Relaxed structures: InN

The crystal structure of InN at 3 GPa was changed from wurtzite to WC type, zinc blende or rocksalt. The composition was held, and the atoms and the lattice relaxed at 3 GPa within each structure's symmetry.

InN (P63mc), at 3 GPa, relaxed in PBE:
{"group": "P6_3mc", "cell": {"a": 3.554, "c": 5.741}, "sites": [["In", "2b", "1/3", "2/3", 0.9983], ["N", "2b", "1/3", "2/3", 0.3772]]}

InN (P-6m2), at 3 GPa, relaxed in PBE:
{"group": "P-6m2", "cell": {"a": 3.235, "c": 2.931}, "sites": [["In", "1a", 0, 0, 0], ["N", "1d", "1/3", "2/3", 0.5]]}

InN (Fm-3m), at 3 GPa, relaxed in PBE:
{"group": "Fm-3m", "cell": {"a": 4.678}, "sites": [["In", "4b", 0, 0, 0.5], ["N", "4a", 0, 0, 0]]}
